Crystal record: SrGeF6 (R-3m)

The starting structure is a calculated one from the Open Quantum Materials Database.

VASP relaxed the cell in r2SCAN, with PBE PAW potentials (F, Ge_d, Sr_sv), a 520 eV cutoff, Gaussian smearing of 0.02 eV. That geometry also served for RPA@r2SCAN (VASP). A copy was also relaxed with the hybrid HSE06 (VASP) and PBEsol (GPAW).

Computing times, on virtual CPUs of a shared Intel Xeon server
Method | k-points | One run
r2SCAN (VASP) | 5×5×5 | not given
r2SCAN (GPAW) | 5×5×5 | 2 min on 2 CPUs
PBEsol (GPAW) | 5×5×5 | 49 s on 2 CPUs
SCAN (VASP) | 5×5×5 | not given
HSE06 (VASP) | 3×3×3 | not given
r2SCANh (VASP) | 3×3×3 | not given
RPA@r2SCAN (VASP) | n/a | not given
One run is the wall time to compute the 8-atom cell from scratch, at fixed geometry with those k-points, plus any analysis of its bands, orbitals and charges, which differs between methods. Semilocal runs correct the energies, forces and stresses of HSE06 (VASP) for a coarse k-mesh, and a single run's time leaves them out. The RPA's time for a cell covers about twenty starts of its program, on the primitive cell and several k-meshes, which count as one run.

The RPA's numerical error is about 5 meV per atom in a crystal with a clear gap and 15 in one without, or at times three times that, so it doesn't resolve smaller differences. The HSE06 k-mesh is coarse, which can put its gap about 0.1 eV off.

data_SrGeF6
_symmetry_space_group_name_H-M 'R-3m'
_symmetry_Int_Tables_number 166
_cell_length_a 7.099
_cell_length_b 7.099
_cell_length_c 6.825
_cell_angle_alpha 90
_cell_angle_beta 90
_cell_angle_gamma 120
loop_
_atom_site_label
_atom_site_fract_x
_atom_site_fract_y
_atom_site_fract_z
F1 0.2163 0.4326 0.0069
Ge1 0 0 0.5
Sr1 0 0 0

Ge has 6 F at 1.81 Å.

At 0 K, PBEsol finds a vibration that is very soft or unstable.

Property | Method and value
Band gap (eV) | r2SCAN gives 6.67, HSE06 gives 8.28, PBEsol gives 5.47
Formation energy (eV/atom) | r2SCAN gives −3.337, HSE06 gives −3.194, PBEsol gives −3.074, RPA@r2SCAN gives −3.253
Volume per atom (Å³) | r2SCAN gives 12.41, HSE06 gives 12.70, PBEsol gives 12.49
Bulk modulus (GPa) | r2SCAN gives 67, HSE06 gives 61, PBEsol gives 63
Harmonic-mean electron mass (m_e) | r2SCAN gives 0.600, PBEsol gives 0.580
Harmonic-mean hole mass (m_e) | r2SCAN gives 2.74, PBEsol gives 2.80

In r2SCAN the gap is direct; the valence edge is mainly F p; the conduction edge is mainly Ge s, F p and F s.